Relaxed structures: TiGe2

A uniaxial stress strained TiGe2 along [010]. Positive strain is tensile. The atoms and the rest of the lattice relaxed, so that the only stress is the imposed one.

TiGe2 (Fddd), -3% uniaxial strain along [010], relaxed in r2SCAN (VASP):
{"group": "Fddd", "origin": 2, "cell": {"a": 5.046, "b": 8.364, "c": 8.779}, "sites": [["Ge", "16f", 0.125, 0.2928, 0.125], ["Ti", "8b", 0.125, 0.125, 0.625]]}

TiGe2 (Fddd), -3% uniaxial strain along [010], relaxed in PBEsol (GPAW):
{"group": "Fddd", "origin": 2, "cell": {"a": 5.01, "b": 8.269, "c": 8.76}, "sites": [["Ge", "16f", 0.125, 0.2935, 0.125], ["Ti", "8b", 0.125, 0.125, 0.625]]}

TiGe2 (Fddd), -1.5% uniaxial strain along [010], relaxed in r2SCAN (VASP):
{"group": "Fddd", "origin": 2, "cell": {"a": 5.044, "b": 8.493, "c": 8.759}, "sites": [["Ge", "16f", 0.125, 0.2932, 0.125], ["Ti", "8b", 0.125, 0.125, 0.625]]}

TiGe2 (Fddd), -1.5% uniaxial strain along [010], relaxed in PBEsol (GPAW):
{"group": "Fddd", "origin": 2, "cell": {"a": 5.006, "b": 8.397, "c": 8.744}, "sites": [["Ge", "16f", 0.125, 0.2938, 0.125], ["Ti", "8b", 0.125, 0.125, 0.625]]}

TiGe2 (Fddd), +1.5% uniaxial strain along [010], relaxed in r2SCAN (VASP):
{"group": "Fddd", "origin": 2, "cell": {"a": 5.041, "b": 8.72, "c": 8.752}, "sites": [["Ge", "16g", 0.125, 0.125, 0.4561], ["Ti", "8a", 0.125, 0.125, 0.125]]}

TiGe2 (Fddd), +3% uniaxial strain along [010], relaxed in r2SCAN (VASP):
{"group": "Fddd", "origin": 2, "cell": {"a": 5.035, "b": 8.708, "c": 8.881}, "sites": [["Ge", "16g", 0.125, 0.125, 0.456], ["Ti", "8a", 0.125, 0.125, 0.125]]}

TiGe2 (Fddd), +3% uniaxial strain along [010], relaxed in PBEsol (GPAW):
{"group": "Fddd", "origin": 2, "cell": {"a": 4.994, "b": 8.696, "c": 8.78}, "sites": [["Ge", "16g", 0.125, 0.125, 0.4554], ["Ti", "8a", 0.125, 0.125, 0.125]]}

TiGe2 (Fddd), +3% uniaxial strain along [010], other dimensions held, relaxed in r2SCAN (VASP):
{"group": "Fddd", "origin": 2, "cell": {"a": 5.044, "b": 8.737, "c": 8.881}, "sites": [["Ge", "16g", 0.125, 0.125, 0.456], ["Ti", "8a", 0.125, 0.125, 0.125]]}

TiGe2 (Fddd), +3% uniaxial strain along [010], other dimensions held, relaxed in PBEsol (GPAW):
{"group": "Fddd", "origin": 2, "cell": {"a": 5.002, "b": 8.727, "c": 8.78}, "sites": [["Ge", "16g", 0.125, 0.125, 0.4555], ["Ti", "8a", 0.125, 0.125, 0.125]]}
